Computed properties of BaPd3Ga2 (P6/mmm)

The starting structure is a calculated one from the Alexandria database (agm002337533).

Method
The geometry is from PBEsol (420 eV cutoff) under symmetry constraints. Values from the hybrid HSE06 follow a separate relaxation.

Computing times, on virtual CPUs of a shared AMD EPYC server
Method | k-points | One run
PBEsol | 7×7×9 | 22 s on 1 CPU
r2SCAN | 7×7×9 | 30 s on 1 CPU
HSE06 | 6×6×7 | 71 s on 4 CPUs
PBEsol+DMFT (w2dynamics) | 12×10×10 | not given
One run is the wall time to compute the 6-atom cell from scratch, at fixed geometry with those k-points, plus any analysis of its bands, orbitals and charges, which differs between methods. DMFT's k-points and times are for primitive cells, which can have fewer atoms, and one run covers its bands and all the iterations of its loop.

The plasma energy is the unscreened one, from the bands' slopes on the Fermi surface, which was sampled on a fine grid of its own, and not on the k-mesh. It is not the plasmon's energy, which is shifted by transitions between bands. Among metals that have been measured, Drude fits to optical data mostly come within 10% of such values for simple and noble metals. They are up to about 40% lower for transition metals and their compounds, and lower still for strongly correlated ones. The mean over directions is a root mean square, and can be far from the value in any one direction: here the values in the basal plane and along c differ by a factor of up to 2.8. The resistivity is only the part that phonons cause in a perfect, ordered crystal, by the Boltzmann equation with harmonic phonons and no thermal expansion. In tests, half of 74 compounds measured 1.1 to 2 times r2SCAN's value, or 1.2 to 2.1 times PBEsol's, in part from their defects. A quarter measured more, carbides often several times as much, and a few about a third less than was computed. The mean over directions is the inverse of the mean conductivity, and is near a polycrystal's value. HSE06 tends to make a metal's bands too wide and its moments too large, so a GGA is often nearer to measurement.

Properties
Method | Formation energy (eV/atom) | Volume per atom (Å³) | Resistivity from phonons at 300 K (mean over directions), in μΩ cm | Drude plasma energy (mean over directions), in eV
PBEsol | −0.763 | 18.68 | 17.0 | 4.76
HSE06 | −0.893 | 19.43 | n/a | n/a

It has no band gap in PBEsol. It has none in HSE06 either. Dynamical mean-field theory (PBEsol+DMFT in w2dynamics; U = 5.1 eV and J = 0.7 eV on Pd d) describes the paramagnet at 600 K. Such results depend on U and J. The paramagnet is a Fermi liquid. It has a mass enhancement of 1.0 and no large unscreened d moment.

Stability
At 0 K, PBEsol finds no imaginary vibration in a supercell of 72 atoms, though the machine-learned potential MACE-MPA-0 finds a vibration that is very soft or unstable.

Structure
The crystal is hexagonal (P6/mmm). Its primitive cell in fractional coordinates:
a, b, c = 5.713, 5.713, 3.966 Å; α, β, γ = 90°, 90°, 120°
Ga 0.3333 0.6667 0
Ga 0.6667 0.3333 0
Pd 0.5 0 0.5
Pd 0.5 0.5 0.5
Pd 0 0.5 0.5
Ba 0 0 0